Trigonal GeScGaTe4 from first principles

This crystal was built from GeBiSbTe4 (R3m; itself made from GeSb2Te4 by substitution) by replacing Bi by Sc, then replacing Sb by Ga.

The geometry is from rev-vdW-DF2 (VASP, 500 eV cutoff) under symmetry constraints.

Computing times, on virtual CPUs of a shared server
Method | k-points | One run
rev-vdW-DF2 (VASP) | 10×10×10 | 2.9 min on 8 CPUs
One run is the wall time to compute the 7-atom cell from scratch, at fixed geometry with those k-points, plus any analysis of its bands, orbitals and charges, which differs between methods.

A machine-learned potential finds that this structure, once disturbed, distorts and gains at least 38 meV per atom. The density of states is a broadened average over interpolated bands, and can be 20% or more from the value at the Fermi level itself.

The crystal is trigonal (R3m). Its primitive cell in POSCAR format:
GeScGaTe4
1.0
2.0377 -3.5293 0
2.0377 3.5293 0
-2.0377 1.1764 13.7289
Ge Ga Te Sc
1 1 4 1
Direct
0.1404 0.5702 0.7106
0.8595 0.4298 0.2893
0.7335 0.8668 0.6003
0.2592 0.1296 0.3888
0.4205 0.7103 0.1308
0.5857 0.2928 0.8785
0.0011 0.0006 0.0017

Method | Formation energy (eV/atom) | Volume per atom (Å³) | Density of states at E_F (states/eV per atom)
rev-vdW-DF2 | −0.512 | 28.21 | 0.42

It has no band gap in rev-vdW-DF2.

At 0 K, local-orbital LDA in the program CP2K finds a vibration that is very soft or unstable.